Relaxed structures: Mg2Cd3ZnTe6

In Mg2Cd3ZnTe6, every Te atom was replaced by S or Se. Each began in the structure of Mg2Cd3ZnTe6, and the atoms and the lattice relaxed within its symmetry.

Mg2Cd3ZnTe6 (C222), relaxed in r2SCAN (our DFT code):
{"group": "C222", "cell": {"a": 6.458, "b": 19.383, "c": 6.437}, "sites": [["Cd", "2b", 0, 0.5, 0], ["Cd", "4g", 0, 0.164, 0], ["Mg", "4h", 0, 0.3343, 0.5], ["Te", "4k", 0.25, 0.25, 0.2526], ["Te", "8l", 0.242, 0.0798, 0.7351], ["Zn", "2d", 0, 0, 0.5]]}

Mg2Cd3ZnTe6 (C222), relaxed in PBEsol (our DFT code):
{"group": "C222", "cell": {"a": 6.41, "b": 19.244, "c": 6.376}, "sites": [["Cd", "2b", 0, 0.5, 0], ["Cd", "4g", 0, 0.1638, 0], ["Mg", "4h", 0, 0.3344, 0.5], ["Te", "4k", 0.25, 0.25, 0.2502], ["Te", "8l", 0.2412, 0.0795, 0.7361], ["Zn", "2d", 0, 0, 0.5]]}

Mg2Cd3ZnTe6 (C222), relaxed in LDA (CP2K):
{"group": "C222", "cell": {"a": 6.379, "b": 19.148, "c": 6.344}, "sites": [["Cd", "2b", 0, 0.5, 0], ["Cd", "4g", 0, 0.1635, 0], ["Mg", "4h", 0, 0.3345, 0.5], ["Te", "4k", 0.25, 0.25, 0.2493], ["Te", "8l", 0.2404, 0.0791, 0.7361], ["Zn", "2d", 0, 0, 0.5]]}

Mg2Cd3ZnS6 (C222), relaxed in PBEsol (our DFT code):
{"group": "C222", "cell": {"a": 5.692, "b": 17.091, "c": 5.668}, "sites": [["Cd", "2b", 0, 0.5, 0], ["Cd", "4g", 0, 0.1643, 0], ["Mg", "4h", 0, 0.3348, 0.5], ["S", "4k", 0.25, 0.25, 0.2591], ["S", "8l", 0.2419, 0.0798, 0.7307], ["Zn", "2d", 0, 0, 0.5]]}

Mg2Cd3ZnS6 (C222), relaxed in LDA (CP2K):
{"group": "C222", "cell": {"a": 5.674, "b": 17.043, "c": 5.635}, "sites": [["Cd", "2b", 0, 0.5, 0], ["Cd", "4g", 0, 0.1643, 0], ["Mg", "4h", 0, 0.3353, 0.5], ["S", "4k", 0.25, 0.25, 0.2584], ["S", "8l", 0.2401, 0.0791, 0.7304], ["Zn", "2d", 0, 0, 0.5]]}

Mg2Cd3ZnSe6 (C222), relaxed in PBEsol (our DFT code):
{"group": "C222", "cell": {"a": 5.966, "b": 17.907, "c": 5.935}, "sites": [["Cd", "2b", 0, 0.5, 0], ["Cd", "4g", 0, 0.1642, 0], ["Mg", "4h", 0, 0.3346, 0.5], ["Se", "4k", 0.25, 0.25, 0.2566], ["Se", "8l", 0.2419, 0.0798, 0.7325], ["Zn", "2d", 0, 0, 0.5]]}

Mg2Cd3ZnSe6 (C222), relaxed in LDA (CP2K):
{"group": "C222", "cell": {"a": 5.935, "b": 17.816, "c": 5.895}, "sites": [["Cd", "2b", 0, 0.5, 0], ["Cd", "4g", 0, 0.1644, 0], ["Mg", "4h", 0, 0.3352, 0.5], ["Se", "4k", 0.25, 0.25, 0.2562], ["Se", "8l", 0.2406, 0.0794, 0.7332], ["Zn", "2d", 0, 0, 0.5]]}
